Computed properties of BaNi3O4 (Cmmm)

BaNi3O4 was built from BaCu3O4 (Cmmm) by replacing Cu by Ni.

Our DFT code relaxed the cell in r2SCAN, with our DFT code's soft PAW datasets, plane waves to 500 eV, Gaussian smearing of 0.1 eV. A copy was also relaxed with PBEsol (our DFT code).

Computing times, on virtual CPUs of a shared AMD EPYC server
Method | k-points | One run
r2SCAN (our DFT code) | 8×8×10 | 3.4 min on 1 CPU
PBEsol (our DFT code) | 8×8×10 | 2 min on 1 CPU
r2SCAN (our DFT code, second run) | 8×8×10 | 63 s on 2 CPUs
HSE06 (VASP) | 5×5×6 | not given
One run is the wall time to compute the 8-atom cell from scratch, at fixed geometry with those k-points, plus any analysis of its bands, orbitals and charges, which differs between methods.

r2SCAN tends to overstate a metal's moments. r2SCAN often misses the gap of magnetic compounds like this one. The density of states is a broadened average over interpolated bands, and can be 20% or more from the value at the Fermi level itself. Bulk BaNi3O4 was computed with parallel spins. At its relaxed geometry under PBEsol, the lower of two antiparallel starts ends within 15 meV per magnetic atom, so the true order is left open. That test may not hold for r2SCAN, which finds much larger moments. A review of the runs doubts the band gap and density of states from r2SCAN (our DFT code) and r2SCAN (our DFT code, second run), as the run may have ended in a false, metastable or unconverged electronic or spin state.

Property | Method and value
Formation energy (eV/atom) | r2SCAN gives −1.450, PBEsol gives −1.237
Spin moment per atom (μB) | r2SCAN gives 0.25, PBEsol gives 0.21
Volume per atom (Å³) | r2SCAN gives 14.62, PBEsol gives 14.29
Density of states at E_F (states/eV per atom) | r2SCAN gives 0.44, PBEsol gives 0.64

It has no band gap in r2SCAN, and the states at the Fermi level are mainly Ni d and O p. The hybrid HSE06 in our DFT code has no result, as its electronic state failed the program's own checks. PBEsol+DMFT in the program w2dynamics has no result, as it moved more charge than its fixed density allows.

At 0 K, r2SCAN finds it unstable, with imaginary vibration at the zone centre (down to 84i cm⁻¹).

data_BaNi3O4
_symmetry_space_group_name_H-M 'Cmmm'
_symmetry_Int_Tables_number 65
_cell_length_a 5.36
_cell_length_b 10.817
_cell_length_c 4.036
_cell_angle_alpha 90
_cell_angle_beta 90
_cell_angle_gamma 90
loop_
_atom_site_label
_atom_site_fract_x
_atom_site_fract_y
_atom_site_fract_z
O1 0.2586 0.133 0.5
Ni1 0 0.5 0.5
Ni2 0 0.2467 0.5
Ba1 0 0 0